Relaxed structures: Rh7Co

In Rh7Co, every Rh atom was replaced by Ni, Pd, Ir or Pt. Each began in the structure of Rh7Co, and the atoms and the lattice relaxed within its symmetry.

Rh7Co (I4/mmm), spin-polarized, relaxed in LDA (our DFT code):
{"group": "I4/mmm", "cell": {"a": 5.268, "c": 7.434}, "sites": [["Co", "2a", 0, 0, 0], ["Rh", "2b", 0, 0, 0.5], ["Rh", "4c", 0, 0.5, 0], ["Rh", "8f", 0.25, 0.25, 0.25]]}

Rh7Co (I4/mmm), spin-polarized, relaxed in r2SCAN (our DFT code):
{"group": "I4/mmm", "cell": {"a": 5.35, "c": 7.535}, "sites": [["Co", "2a", 0, 0, 0], ["Rh", "2b", 0, 0, 0.5], ["Rh", "4c", 0, 0.5, 0], ["Rh", "8f", 0.25, 0.25, 0.25]]}

Pd7Co (I4/mmm), spin-polarized, not the ground state, relaxed in PBEsol (VASP):
{"group": "I4/mmm", "cell": {"a": 5.434, "c": 7.668}, "sites": [["Co", "2a", 0, 0, 0], ["Pd", "2b", 0, 0, 0.5], ["Pd", "4c", 0, 0.5, 0], ["Pd", "8f", 0.25, 0.25, 0.25]]}

Pd7Co (I4/mmm), spin-polarized, not the ground state, relaxed in LDA (our DFT code):
{"group": "I4/mmm", "cell": {"a": 5.386, "c": 7.592}, "sites": [["Co", "2a", 0, 0, 0], ["Pd", "2b", 0, 0, 0.5], ["Pd", "4c", 0, 0.5, 0], ["Pd", "8f", 0.25, 0.25, 0.25]]}

Ir7Co (I4/mmm), spin-polarized, relaxed in LDA (our DFT code):
{"group": "I4/mmm", "cell": {"a": 5.335, "c": 7.552}, "sites": [["Co", "2a", 0, 0, 0], ["Ir", "2b", 0, 0, 0.5], ["Ir", "4c", 0, 0.5, 0], ["Ir", "8f", 0.25, 0.25, 0.25]]}

Pt7Co (I4/mmm), spin-polarized, not the ground state, relaxed in PBEsol (VASP):
{"group": "I4/mmm", "cell": {"a": 5.487, "c": 7.753}, "sites": [["Co", "2a", 0, 0, 0], ["Pt", "2b", 0, 0, 0.5], ["Pt", "4c", 0, 0.5, 0], ["Pt", "8f", 0.25, 0.25, 0.25]]}

Pt7Co (I4/mmm), spin-polarized, not the ground state, relaxed in LDA (our DFT code):
{"group": "I4/mmm", "cell": {"a": 5.453, "c": 7.7}, "sites": [["Co", "2a", 0, 0, 0], ["Pt", "2b", 0, 0, 0.5], ["Pt", "4c", 0, 0.5, 0], ["Pt", "8f", 0.25, 0.25, 0.25]]}

Pt7Co (I4/mmm), spin-polarized, not the ground state, relaxed in r2SCAN (our DFT code):
{"group": "I4/mmm", "cell": {"a": 5.531, "c": 7.817}, "sites": [["Co", "2a", 0, 0, 0], ["Pt", "2b", 0, 0, 0.5], ["Pt", "4c", 0, 0.5, 0], ["Pt", "8f", 0.25, 0.25, 0.25]]}

Pt7Co (I4/mmm), held on the lattice of Rh7Co, spin-polarized, relaxed in PBEsol (VASP):
{"group": "I4/mmm", "cell": {"a": 5.31, "c": 7.484}, "sites": [["Co", "2a", 0, 0, 0], ["Pt", "2b", 0, 0, 0.5], ["Pt", "4c", 0, 0.5, 0], ["Pt", "8f", 0.25, 0.25, 0.25]]}

Pt7Co (I4/mmm), held on the lattice of Rh7Co, spin-polarized, relaxed in LDA (our DFT code):
{"group": "I4/mmm", "cell": {"a": 5.268, "c": 7.434}, "sites": [["Co", "2a", 0, 0, 0], ["Pt", "2b", 0, 0, 0.5], ["Pt", "4c", 0, 0.5, 0], ["Pt", "8f", 0.25, 0.25, 0.25]]}

Pt7Co (I4/mmm), held on the lattice of Rh7Co, spin-polarized, relaxed in r2SCAN (our DFT code):
{"group": "I4/mmm", "cell": {"a": 5.35, "c": 7.535}, "sites": [["Co", "2a", 0, 0, 0], ["Pt", "2b", 0, 0, 0.5], ["Pt", "4c", 0, 0.5, 0], ["Pt", "8f", 0.25, 0.25, 0.25]]}
